Cr2Pt3P2 (C2/c)

The starting structure is that of Pt5P2 (C2/c), with the Pt on one of its sites replaced by Cr.

Method
VASP relaxed the atoms and the lattice in PBE, with PBE PAW potentials (P, Cr_pv, Pt), a 520 eV cutoff, Gaussian smearing of 0.1 eV and 6×6×4 k-points along the computed cell's own vectors. The spins are collinear and spin–orbit coupling is left out, so no moment has an orbital part. An atom's moment is the part within a sphere round it, so the atoms' moments needn't add up to the cell's. In a test, such moments on V to Ni lay typically 0.2 to 0.4 μB from measured ordered moments. In a test, a search of spin orders like the one below ended with antiparallel spins for three in four known antiferromagnets, and with parallel ones for seven in eight ferromagnets.

Computing times, on virtual CPUs of a shared Intel Xeon server
Method | k-points | Work | Runs | Total CPU time
PBE (VASP) | 6×6×4 | 1 cell of 14 atoms, relaxed | 7 | 4.3 h
A total includes any relaxation, mostly from another method's geometry, and further runs for band edges, spin states, other properties or references, whose cells and meshes can differ.

The PBE formation energy is against the pure elements, each relaxed by the same method, and has no fitted corrections. In a test on known compounds, such values lay typically 0.05 eV per atom from measured enthalpies, and over 0.18 in one case of ten. It doesn't show whether the crystal is stable against other compounds.

Structure
The crystal is monoclinic (C2/c). Its 14-atom cell in fractional coordinates:
a, b, c = 6.168, 6.168, 7.218 Å; α, β, γ = 98.21°, 98.21°, 52.09°
P 0.4429 0.2233 0.2115
P 0.7767 0.5571 0.2885
P 0.5571 0.7767 0.7885
P 0.2233 0.4429 0.7115
Cr 0.8962 0.366 0.5895
Cr 0.634 0.1038 0.9105
Cr 0.1038 0.634 0.4105
Cr 0.366 0.8962 0.0895
Pt 0.8421 0.389 0.9673
Pt 0.611 0.1579 0.5327
Pt 0.389 0.8421 0.4673
Pt 0.1579 0.611 0.0327
Pt 0.0918 0.9082 0.75
Pt 0.9082 0.0918 0.25

Spin moments in μB, in the same order of atoms:
PBE: −0.11 −0.11 −0.11 −0.11 2.50 2.50 2.50 2.50 −0.03 −0.03 −0.03 −0.03 −0.02 −0.02

Results
Net spin moment of the 14-atom cell: PBE gives 9.97 μB
Formation energy: PBE gives −0.317 eV/atom
Volume: PBE gives 15.28 Å³ per atom

In PBE the state given has parallel spins, and no gap or one of under 0.1 eV. Its spins started with sizes of 3 μB on Cr. The crystal was first relaxed from a start with parallel spins, and two other patterns of signs were then tried at that geometry. The first state is the one given. The nearest other had antiparallel spins that cancel, and lay 23 meV per atom of Cr above it. An order that wasn't tried may lie lower. The relaxation kept the symmetry of the atoms and their starting spins. Any distortions of under 0.02 Å were then averaged out.